Lu3InC2F4 (Cm)

Lu3InC2F4 was modelled from Sc2CF2 (C2/m) by replacing 75% of the Sc by Lu in an ordered pattern, then replacing Sc by In.

We optimised the atoms and lattice with plane-wave r2SCAN in our DFT code, keeping the symmetry. We then ran the hybrid HSE06 (our DFT code) on the result. For comparison we relaxed it with PBEsol (our DFT code).

Computing times, on virtual CPUs of a shared AMD EPYC server
Method | k-points | One run
r2SCAN (our DFT code) | 7×4×7 | 2.1 min on 1 CPU
PBEsol (our DFT code) | 7×4×7 | 76 s on 1 CPU
r2SCAN+D3(BJ) (our DFT code) | 7×4×7 | 80 s on 1 CPU
HSE06 (our DFT code) | 4×3×4 | 1.8 min on 1 CPU
LC-ωPBE (our DFT code) | 4×3×4 | 2.7 min on 1 CPU
One run is the wall time to compute the 10-atom cell from scratch, at fixed geometry with those k-points, plus any analysis of its bands, orbitals and charges, which differs between methods.

An atom moved by 1.0 Å as the cell relaxed, so its bonds may not be those that it was built with. The cell's proportions changed by 42% as it relaxed. The formation energy's elemental references include diamond-cubic C.

data_Lu3InC2F4
_symmetry_space_group_name_H-M 'Cm'
_symmetry_Int_Tables_number 8
_cell_length_a 13.826
_cell_length_b 3.595
_cell_length_c 6.207
_cell_angle_alpha 90
_cell_angle_beta 116.39
_cell_angle_gamma 90
loop_
_atom_site_label
_atom_site_fract_x
_atom_site_fract_y
_atom_site_fract_z
C1 0.999 0 0.0041
C2 0.4983 0 0.4902
F1 0.7004 0 0.3907
F2 0.203 0 0.8552
F3 0.3173 0 0.6455
F4 0.8131 0 0.1497
Lu1 0.8912 0 0.5495
Lu2 0.3923 0 0.0659
Lu3 0.1118 0 0.448
In1 0.5736 0 0.9013

Property | r2SCAN | HSE06 | PBEsol
Band gap (eV) | 1.69 | 2.32 | 1.37
Formation energy (eV/atom) | −2.342 | n/a | −2.074
Volume per atom (Å³) | 13.82 | n/a | 13.66
Mean static permittivity | 20.3 | n/a | 22.0

In r2SCAN the gap is direct; the valence edge is mainly C p and Lu d. LC-ωPBE typically makes a semiconductor's gap 4.5 eV too wide. The hybrid LC-ωPBE in our DFT code disagrees on the band gap, giving 7.05 eV. TASK in the program GPAW has no result, as it didn't converge within the allowed steps.

At 0 K, r2SCAN finds no imaginary vibration at the zone centre.